Relaxed structures: TiTaC2

In TiTaC2, every Ti atom was replaced by Zr, Nb or Hf. Each began in the structure of TiTaC2, and the atoms and the lattice relaxed within its symmetry.

ZrTaC2 (R3m), relaxed in PBE (GPAW):
{"group": "R3m", "cell": {"a": 3.5, "c": 17.216}, "sites": [["C", "3a", 0, 0, 0.0057], ["C", "3a", 0, 0, 0.4942], ["Ta", "3a", 0, 0, 0.3756], ["Zr", "3a", 0, 0, 0.8745]]}

HfTaC2 (R3m), held on the lattice of TiTaC2, relaxed in PBE (GPAW):
{"group": "R3m", "cell": {"a": 3.386, "c": 16.548}, "sites": [["C", "3a", 0, 0, 0.5047], ["C", "3a", 0, 0, 0.9953], ["Hf", "3a", 0, 0, 0.125], ["Ta", "3a", 0, 0, 0.6251]]}
